Computed properties of HfCuNiAl (P63mc)

This crystal was modelled from HfPdNiAl (P63mc) by replacing Pd by Cu.

How was it computed?
r2SCAN: meta-GGA DFT, gave the structure
HSE06: hybrid DFT, relaxed for itself

Computing times, on virtual CPUs of a shared AMD EPYC server
Method | k-points | One run
r2SCAN | 10×10×4 | 71 s on 1 CPU
r2SCAN+SOC | 10×10×4 | 2.4 min on 1 CPU
HSE06 | 8×8×3 | 80 s on 4 CPUs
HSE12s | 8×8×3 | 81 s on 4 CPUs
One run is the wall time to compute the 8-atom cell from scratch, at fixed geometry with those k-points, plus any analysis of its bands, orbitals and charges, which differs between methods.

The properties listed below are for a state with no moment on Ni. The resistivity is only the part that phonons cause in a perfect, ordered crystal, by the Boltzmann equation with harmonic phonons and no thermal expansion. In tests, half of 74 compounds measured 1.1 to 2 times r2SCAN's value, or 1.2 to 2.1 times PBEsol's, in part from their defects. A quarter measured more, carbides often several times as much, and a few about a third less than was computed. Spin-orbit coupling is left out, and can matter with Hf: in tests with Ta, W, Re, Ir and Pt, leaving it out put the resistivity 4 to 36% low. The mean over directions is the inverse of the mean conductivity, and is near a polycrystal's value. HSE06 tends to make a metal's bands too wide and its moments too large, so a GGA is often nearer to measurement.

What does the calculation predict?
Property | r2SCAN | HSE06
Formation energy (eV/atom) | −0.514 | −0.497
Volume per atom (Å³) | 14.58 | 14.73
Resistivity from phonons at 300 K (mean over directions), in μΩ cm | 35.4 | n/a

It has no band gap in r2SCAN, and the states at the Fermi level are mainly Hf d and Ni d. It has none in HSE06 or HSE12s either.

What is known of its stability?
At 0 K, r2SCAN finds no imaginary vibration in a supercell of 256 atoms.

Where are the atoms?
{"space_group": "P63mc (No. 186)", "abc_angstrom": [4.123, 4.123, 7.921], "angles": [90, 90, 120], "sites": [["Al", "2a", 0, 0, 0.2636], ["Ni", "2b", 0.3333, 0.6667, 0.3349], ["Cu", "2b", 0.6667, 0.3333, 0.1648], ["Hf", "2b", 0.6667, 0.3333, 0.4994]]}